Relaxed structures: NiAl

In NiAl, every Ni atom was replaced by Co or Rh. Each began in the structure of NiAl, and the atoms and the lattice relaxed within its symmetry.

CoAl (Pm-3m), spin-polarized, relaxed in PBE (GPAW):
{"group": "Pm-3m", "cell": {"a": 2.858}, "sites": [["Al", "1b", 0.5, 0.5, 0.5], ["Co", "1a", 0, 0, 0]]}

RhAl (Pm-3m), relaxed in PBE (GPAW):
{"group": "Pm-3m", "cell": {"a": 3.011}, "sites": [["Al", "1b", 0.5, 0.5, 0.5], ["Rh", "1a", 0, 0, 0]]}

RhAl (Pm-3m), held on the lattice of NiAl, relaxed in r2SCAN (VASP):
{"group": "Pm-3m", "cell": {"a": 2.862}, "sites": [["Al", "1b", 0.5, 0.5, 0.5], ["Rh", "1a", 0, 0, 0]]}
